Relaxed structures: ScAlN2

One point defect at a time was put into ScAlN2: N vacancy (site 3 of 4); Sc vacancy (site 1 of 2); H interstitial. The perfect cell has 24 atoms. Its lattice was held, and the atoms relaxed.

A neutral N vacancy (site 3 of 4) in ScAlN2 (P2/m), 24-atom cell, relaxed in r2SCAN:
{"group": "C2/m", "cell": {"a": 10.523, "b": 6.068, "c": 9.077, "beta": 125.0}, "sites": [["Al", "4i", 0.247, 0, 0.9964], ["Al", "8j", 0.0037, 0.2614, 0.6787], ["N", "2d", 0, 0.5, 0.5], ["N", "4f", 0.25, 0.25, 0.5], ["N", "4i", 0.004, 0.5, 0.8258], ["N", "4i", 0.0076, 0, 0.826], ["N", "8j", 0.2413, 0.2492, 0.8395], ["Sc", "4g", 0, 0.2503, 0], ["Sc", "4i", 0.2411, 0, 0.6629], ["Sc", "4i", 0.2472, 0.5, 0.6657]]}

A neutral N vacancy (site 3 of 4) in ScAlN2 (P2/m), 24-atom cell, relaxed in PBEsol:
{"group": "C2/m", "cell": {"a": 10.474, "b": 6.051, "c": 9.041, "beta": 124.88}, "sites": [["Al", "4i", 0.2476, 0, 0.997], ["Al", "8j", 0.0026, 0.2608, 0.6774], ["N", "2d", 0, 0.5, 0.5], ["N", "4f", 0.25, 0.25, 0.5], ["N", "4i", 0.0037, 0.5, 0.8266], ["N", "4i", 0.007, 0, 0.826], ["N", "8j", 0.2413, 0.2489, 0.8386], ["Sc", "4g", 0, 0.2495, 0], ["Sc", "4i", 0.2452, 0, 0.6662], ["Sc", "4i", 0.2479, 0.5, 0.6668]]}

A neutral Sc vacancy (site 1 of 2) in ScAlN2 (P2/m), 24-atom cell, spin-polarized, relaxed in r2SCAN:
{"group": "C2/m", "cell": {"a": 10.523, "b": 6.068, "c": 9.077, "beta": 125.0}, "sites": [["Al", "4e", 0.25, 0.25, 0], ["Al", "4i", 0.0065, 0.5, 0.3456], ["Al", "4i", 0.0066, 0, 0.6771], ["N", "4h", 0, 0.2511, 0.5], ["N", "4i", 0.2309, 0.5, 0.8368], ["N", "4i", 0.2459, 0, 0.8387], ["N", "4i", 0.2484, 0, 0.4983], ["N", "8j", 0.011, 0.2563, 0.8221], ["Sc", "2b", 0, 0.5, 0], ["Sc", "8j", 0.2458, 0.2463, 0.325]]}

A neutral Sc vacancy (site 1 of 2) in ScAlN2 (P2/m), 24-atom cell, spin-polarized, relaxed in PBEsol:
{"group": "C2/m", "cell": {"a": 10.474, "b": 6.051, "c": 9.041, "beta": 124.88}, "sites": [["Al", "4e", 0.25, 0.25, 0], ["Al", "4i", 0.0043, 0, 0.6758], ["Al", "4i", 0.0051, 0.5, 0.3428], ["N", "4h", 0, 0.25, 0.5], ["N", "4i", 0.2329, 0.5, 0.8359], ["N", "4i", 0.246, 0, 0.8389], ["N", "4i", 0.2477, 0, 0.498], ["N", "8j", 0.0097, 0.257, 0.8218], ["Sc", "2b", 0, 0.5, 0], ["Sc", "8j", 0.2449, 0.2455, 0.3238]]}

A neutral H interstitial in ScAlN2 (P2/m), 24-atom cell, relaxed in r2SCAN:
25
Lattice="-5.2616 3.034 0.0197 5.2616 3.034 -0.0197 0.0278 -3.034 -7.436" pbc="T T T"
Al -2.604 1.516 -7.42
Al 2.655 1.469 -7.432
N -1.832 -0.007 -6.258
N 3.438 -0.019 -6.274
N 1.039 -1.525 -6.176
N 1.041 1.506 -6.158
Sc -0.875 -1.478 -5.056
Al -3.453 0.024 -5.059
Al 1.822 0 -4.989
Sc -0.864 1.482 -4.98
N 0.206 2.979 -3.842
N 0.033 -0.035 -3.73
N 2.712 1.434 -3.707
N -2.562 1.536 -3.689
H -0.485 3.612 -3.423
Sc 0.932 1.474 -2.484
Al 3.532 2.979 -2.491
Sc -4.282 1.512 -2.447
Al -1.91 2.957 -2.292
N -0.98 1.5 -1.304
N -0.972 4.495 -1.32
N 1.891 3.002 -1.207
N -3.419 3.002 -1.146
Sc 0.033 3.019 -0.032
Sc -0.012 6.043 -0.015

A neutral H interstitial in ScAlN2 (P2/m), 24-atom cell, relaxed in PBEsol:
25
Lattice="-5.237 3.0257 0.0234 5.237 3.0257 -0.0234 0.033 -3.0257 -7.4169" pbc="T T T"
Al -2.582 1.504 -7.403
Al 2.652 1.464 -7.417
N 3.432 -0.023 -6.259
N 1.031 -1.528 -6.162
N -1.81 -0.009 -6.244
N 1.031 1.499 -6.144
Sc -0.867 -1.478 -5.054
Al -3.43 0.014 -5.02
Al 1.806 -0.006 -4.971
Sc -0.857 1.48 -4.972
N 0.172 2.976 -3.809
N 0.039 -0.036 -3.723
N 2.695 1.443 -3.71
N -2.552 1.521 -3.684
H -0.492 3.676 -3.401
Sc 0.93 1.471 -2.474
Al 3.525 2.967 -2.496
Sc -4.255 1.507 -2.428
Al -1.881 2.936 -2.304
N -0.964 1.487 -1.295
N -0.955 4.479 -1.317
N 1.88 2.991 -1.208
N -3.401 2.993 -1.146
Sc 0.035 3.007 -0.032
Sc -0.007 6.023 -0.014
